Relaxed structures: HfO2

Films of HfO2 with (100) faces were cut to different thicknesses. Each has the bulk's composition, and bare surfaces. The in-plane lattice was held at the bulk's, and all atoms relaxed.

HfO2 (Pca21), relaxed in PBEsol (Quantum ESPRESSO):
{"group": "Pca2_1", "cell": {"a": 5.223, "b": 5.018, "c": 5.041}, "sites": [["Hf", "4a", 0.0331, 0.2676, 0.2416], ["O", "4a", 0.1327, 0.0715, 0.8803], ["O", "4a", 0.2348, 0.5401, 0.4911]]}

The (100) surface of HfO2 (Pca21), 5.2 Å film, relaxed in PBEsol (Quantum ESPRESSO):
12
Lattice="5.0201 0 0 0 5.0429 0 0 0 18.0479" pbc="T T F"
O 2.508 0.223 6.781
O 0.002 2.759 6.781
Hf 1.255 1.491 7.694
Hf 3.765 4.013 7.712
O 5.015 0.245 8.595
O 2.516 2.736 8.595
O 2.516 0.215 9.453
O 5.015 2.767 9.453
Hf 3.765 1.491 10.336
Hf 1.255 4.013 10.354
O 0.002 0.238 11.267
O 2.508 2.744 11.267

The (100) surface of HfO2 (Pca21), 7.8 Å film, relaxed in PBEsol (Quantum ESPRESSO):
18
Lattice="5.0201 0 0 0 5.0429 0 0 0 20.6503" pbc="T T F"
O 2.478 0.112 6.679
O 0.032 2.87 6.679
Hf 1.255 1.491 7.442
Hf 3.765 4.012 7.727
O 4.924 0.483 8.449
O 2.606 2.5 8.449
O 4.946 3.026 9.423
O 2.583 5 9.423
Hf 3.765 1.491 10.072
Hf 1.255 4.013 10.578
O 0.074 0.505 11.227
O 2.437 2.478 11.228
O 0.096 3.004 12.202
O 2.414 5.021 12.201
Hf 1.255 1.491 12.924
Hf 3.765 4.012 13.208
O 4.988 0.348 13.971
O 2.542 2.633 13.971

The (100) surface of HfO2 (Pca21), 10.4 Å film, relaxed in PBEsol (Quantum ESPRESSO):
24
Lattice="5.0201 0 0 0 5.0429 0 0 0 23.2527" pbc="T T F"
O 2.476 0.098 6.563
O 0.034 2.883 6.564
Hf 1.255 1.491 7.303
Hf 3.765 4.012 7.623
O 4.916 0.506 8.316
O 2.614 2.476 8.316
O 4.936 3.057 9.332
O 2.593 4.969 9.331
Hf 3.765 1.491 9.93
Hf 1.255 4.013 10.517
O 0.108 0.573 11.105
O 2.402 2.41 11.105
O 0.108 3.094 12.148
O 2.402 4.931 12.148
Hf 1.255 1.491 12.736
Hf 3.765 4.012 13.322
O 4.936 0.535 13.921
O 2.593 2.447 13.922
O 4.916 3.027 14.937
O 2.614 4.998 14.936
Hf 3.765 1.491 15.63
Hf 1.255 4.012 15.95
O 0.034 0.362 16.689
O 2.476 2.62 16.69
